Relaxed structures: MgZnSn2O6

In MgZnSn2O6, one Sn atom in 8 (site 2 of 2) was replaced by In or Bi. All runs used one cell of 40 atoms, in which the atoms and the lattice relaxed.

In substituting for Sn (site 2 of 2) in MgZnSn2O6 (R3), 1 in 8, spin-polarized, relaxed in PBEsol (VASP):
{"group": "R3", "cell": {"a": 10.597, "c": 14.083}, "sites": [["In", "3a", 0, 0, 0.1396], ["Mg", "3a", 0, 0, 0.3524], ["Mg", "9b", 0.0017, 0.4999, 0.3574], ["O", "9b", 0.0059, 0.3523, 0.2501], ["O", "9b", 0.0136, 0.6793, 0.0867], ["O", "9b", 0.016, 0.8297, 0.5841], ["O", "9b", 0.0218, 0.1929, 0.0815], ["O", "9b", 0.1518, 0.0017, 0.7529], ["O", "9b", 0.1532, 0.1529, 0.2511], ["O", "9b", 0.1692, 0.487, 0.0869], ["O", "9b", 0.1719, 0.6875, 0.5844], ["Sn", "3a", 0, 0, 0.8513], ["Sn", "9b", 0.0011, 0.499, 0.1473], ["Sn", "9b", 0.0015, 0.5029, 0.852], ["Zn", "3a", 0, 0, 0.6352], ["Zn", "9b", 0.0016, 0.5004, 0.6395]]}

Bi substituting for Sn (site 2 of 2) in MgZnSn2O6 (R3), 1 in 8, spin-polarized, relaxed in PBEsol (VASP):
{"group": "R3", "cell": {"a": 10.654, "c": 14.125}, "sites": [["Bi", "3a", 0, 0, 0.1367], ["Mg", "3a", 0, 0, 0.3555], ["Mg", "9b", 0.0059, 0.5033, 0.3567], ["O", "9b", 0.0061, 0.8498, 0.2517], ["O", "9b", 0.0064, 0.3537, 0.2499], ["O", "9b", 0.0138, 0.6801, 0.0882], ["O", "9b", 0.0169, 0.8306, 0.585], ["O", "9b", 0.0199, 0.2004, 0.0816], ["O", "9b", 0.1515, 0.0027, 0.7532], ["O", "9b", 0.1687, 0.4893, 0.0877], ["O", "9b", 0.1727, 0.6874, 0.5852], ["Sn", "3a", 0, 0, 0.8514], ["Sn", "9b", 0.1658, 0.3335, 0.4809], ["Sn", "9b", 0.1678, 0.8298, 0.1849], ["Zn", "3a", 0, 0, 0.6356], ["Zn", "9b", 0.1654, 0.3334, 0.9685]]}
